Relaxed structures: TiCo2

Shear strain was applied to TiCo2 between [001] and [110]. The strain is the decrease of the right angle between them, in hundredths of a radian. Only the atoms relaxed in the strained cells.

TiCo2 (Fd-3m), +1.8% shear strain between [001] and [110], relaxed in r2SCAN (our DFT code):
{"group": "C2/m", "cell": {"a": 7.988, "b": 4.651, "c": 4.652, "beta": 124.58}, "sites": [["Co", "2b", 0, 0.5, 0], ["Co", "2d", 0, 0.5, 0.5], ["Co", "4e", 0.25, 0.25, 0], ["Ti", "4i", 0.1249, 0, 0.3739]]}

TiCo2 (Fd-3m), +1.8% shear strain between [001] and [110], relaxed in PBEsol (our DFT code):
{"group": "C2/m", "cell": {"a": 7.957, "b": 4.634, "c": 4.634, "beta": 124.58}, "sites": [["Co", "2b", 0, 0.5, 0], ["Co", "2d", 0, 0.5, 0.5], ["Co", "4e", 0.25, 0.25, 0], ["Ti", "4i", 0.125, 0, 0.3741]]}

TiCo2 (Fd-3m), +1.8% shear strain between [001] and [110], relaxed in HSE06 (our DFT code):
{"group": "C2/m", "cell": {"a": 7.947, "b": 4.628, "c": 4.628, "beta": 124.58}, "sites": [["Co", "2b", 0, 0.5, 0], ["Co", "2d", 0, 0.5, 0.5], ["Co", "4e", 0.25, 0.25, 0], ["Ti", "4i", 0.1246, 0, 0.3743]]}

TiCo2 (Fd-3m), +3.6% shear strain between [001] and [110], relaxed in r2SCAN (our DFT code):
{"group": "C2/m", "cell": {"a": 7.92, "b": 4.651, "c": 4.652, "beta": 123.88}, "sites": [["Co", "2b", 0, 0.5, 0], ["Co", "2d", 0, 0.5, 0.5], ["Co", "4e", 0.25, 0.25, 0], ["Ti", "4i", 0.1248, 0, 0.3727]]}

TiCo2 (Fd-3m), +3.6% shear strain between [001] and [110], relaxed in PBEsol (our DFT code):
{"group": "C2/m", "cell": {"a": 7.889, "b": 4.634, "c": 4.634, "beta": 123.88}, "sites": [["Co", "2b", 0, 0.5, 0], ["Co", "2d", 0, 0.5, 0.5], ["Co", "4e", 0.25, 0.25, 0], ["Ti", "4i", 0.1248, 0, 0.3731]]}

TiCo2 (Fd-3m), +3.6% shear strain between [001] and [110], relaxed in HSE06 (our DFT code):
{"group": "C2/m", "cell": {"a": 7.879, "b": 4.628, "c": 4.628, "beta": 123.88}, "sites": [["Co", "2b", 0, 0.5, 0], ["Co", "2d", 0, 0.5, 0.5], ["Co", "4e", 0.25, 0.25, 0], ["Ti", "4i", 0.1245, 0, 0.3726]]}

TiCo2 (Fd-3m), +5.4% shear strain between [001] and [110], relaxed in r2SCAN (our DFT code):
{"group": "C2/m", "cell": {"a": 7.852, "b": 4.651, "c": 4.653, "beta": 123.19}, "sites": [["Co", "2b", 0, 0.5, 0], ["Co", "2d", 0, 0.5, 0.5], ["Co", "4e", 0.25, 0.25, 0], ["Ti", "4i", 0.1246, 0, 0.3714]]}

TiCo2 (Fd-3m), +5.4% shear strain between [001] and [110], relaxed in PBEsol (our DFT code):
{"group": "C2/m", "cell": {"a": 7.822, "b": 4.634, "c": 4.635, "beta": 123.19}, "sites": [["Co", "2b", 0, 0.5, 0], ["Co", "2d", 0, 0.5, 0.5], ["Co", "4e", 0.25, 0.25, 0], ["Ti", "4i", 0.1246, 0, 0.3719]]}

TiCo2 (Fd-3m), +5.4% shear strain between [001] and [110], relaxed in SG4 (VASP):
{"group": "C2/m", "cell": {"a": 7.821, "b": 4.633, "c": 4.635, "beta": 123.19}, "sites": [["Co", "2b", 0, 0.5, 0], ["Co", "2d", 0, 0.5, 0.5], ["Co", "4e", 0.25, 0.25, 0], ["Ti", "4i", 0.1246, 0, 0.3719]]}

TiCo2 (Fd-3m), +5.4% shear strain between [001] and [110], relaxed in HSE06 (our DFT code):
{"group": "C2/m", "cell": {"a": 7.811, "b": 4.628, "c": 4.629, "beta": 123.19}, "sites": [["Co", "2b", 0, 0.5, 0], ["Co", "2d", 0, 0.5, 0.5], ["Co", "4e", 0.25, 0.25, 0], ["Ti", "4i", 0.1243, 0, 0.3705]]}
